Hg4SeTe3 (P3m1)

This crystal was derived from Cd4SeTe3 (P3m1; itself made from CdTe by substitution) by replacing Cd by Hg.

VASP relaxed the cell in PBEsol, with PBE PAW potentials (Se, Te, Hg), a 450 eV cutoff, Gaussian smearing of 0.02 eV. A copy was also relaxed with the machine-learned potential SevenNet-l3i5 and r2SCAN (VASP).

Computing times, on virtual CPUs of a shared server
Method | k-points | One run
PBEsol (VASP) | 7×7×2 | 86 s on 1 CPU
r2SCAN (VASP) | 7×7×2 | 3.3 min on 1 CPU
HSE06+D3(BJ) (VASP) | 4×4×1 | 4.1 min on 2 CPUs
SevenNet-l3i5 | n/a | under 1 s on 1 CPU
One run is the wall time to compute the 8-atom cell from scratch, at fixed geometry with those k-points, plus any analysis of its bands, orbitals and charges, which differs between methods.

The crystal is trigonal (P3m1). Its primitive cell in JSON:
{"lattice_angstrom": [[-2.2709, 3.9333, 0.0], [-2.2709, -3.9333, 0.0], [0.0, 0.0, 14.8746]], "species": ["Se", "Hg", "Hg", "Hg", "Hg", "Te", "Te", "Te"], "fractional": [[0.3333, 0.6667, 0.8111], [0.3333, 0.6667, 0.9905], [0.6667, 0.3333, 0.7602], [0.3333, 0.6667, 0.5027], [0.6667, 0.3333, 0.2461], [0.6667, 0.3333, 0.5695], [0.3333, 0.6667, 0.3132], [0.6667, 0.3333, 0.0568]]}

At 0 K, PBEsol finds no imaginary vibration at the zone centre.

Property | PBEsol | SevenNet-l3i5 | r2SCAN
Formation energy (eV/atom) | −0.141 | −0.171 | n/a
Volume per atom (Å³) | 33.22 | 35.52 | 34.13
Bulk modulus (GPa) | 43 | 35 | n/a
Shear modulus (GPa) | 13 | 11 | n/a
Debye temperature from elasticity (K) | 136 | 125 | n/a

It has no band gap in PBEsol. Local-orbital RPBE in the program SIESTA disagrees on the formation energy, giving −0.301 eV/atom.